Computed properties of Fe4As4TeSe3 (P1)

This crystal was derived from FeAsTe (P21/c) by replacing 75% of the Te by Se in an ordered pattern.

How was it computed?
Structure relaxed by r2SCAN in the program VASP. Relaxed separately: the hybrid HSE06 (VASP).

Computing times, on virtual CPUs of a shared Intel Xeon server
Method | k-points | One run
r2SCAN (VASP) | 5×5×5 | not given
r2SCAN (GPAW) | 5×5×5 | 8.9 min on 8 CPUs
mBEEF (VASP) | 5×5×5 | not given
HSE06 (VASP) | 3×3×3 | not given
One run is the wall time to compute the 12-atom cell from scratch, at fixed geometry with those k-points, plus any analysis of its bands, orbitals and charges, which differs between methods. Semilocal runs correct the energies, forces and stresses of HSE06 (VASP) for a coarse k-mesh, and a single run's time leaves them out.

The HSE06 k-mesh misses a band edge, which was reached by a step of 0.14 eV along the r2SCAN bands. The properties listed below are for a state with no moment on Fe. Spin-orbit coupling is left out of the properties listed below, though the crystal holds Te. The HSE06 k-mesh is coarse, which can put its gap about 0.05 eV off.

Where are the atoms?
data_Fe4As4TeSe3
_symmetry_space_group_name_H-M 'P1'
_symmetry_Int_Tables_number 1
_cell_length_a 5.924
_cell_length_b 5.999
_cell_length_c 6.037
_cell_angle_alpha 66.29
_cell_angle_beta 89.59
_cell_angle_gamma 89.57
loop_
_atom_site_label
_atom_site_fract_x
_atom_site_fract_y
_atom_site_fract_z
Fe1 0.5083 0.7768 0.7143
Fe2 0.4971 0.2267 0.2862
Fe3 0.0012 0.219 0.79
Fe4 0.9942 0.7769 0.2078
As1 0.6436 0.8505 0.3335
As2 0.3579 0.1485 0.6678
As3 0.1417 0.1506 0.1656
As4 0.8508 0.8528 0.8365
Te1 0.1299 0.6516 0.6336
Se1 0.873 0.3464 0.3653
Se2 0.6273 0.346 0.8665
Se3 0.3749 0.6541 0.1328

What does the calculation predict?
Method | Band gap (eV) | Formation energy (eV/atom) | Volume per atom (Å³)
r2SCAN | 0.91 | −0.206 | 16.37
HSE06 | 1.75 | −0.060 | 16.11

In r2SCAN the gap is indirect; the valence edge is mainly Fe d; the conduction edge is mainly Fe d. PBEsol in the program VASP disagrees on the formation energy, giving −0.401 eV/atom.

What is known of its stability?
At 0 K, the machine-learned potential PET-OMat-S finds no imaginary vibration at the zone centre. Its r2SCAN energy of mixing from FeAsTe and FeAsSe in the P21/c structure is +18 meV/atom.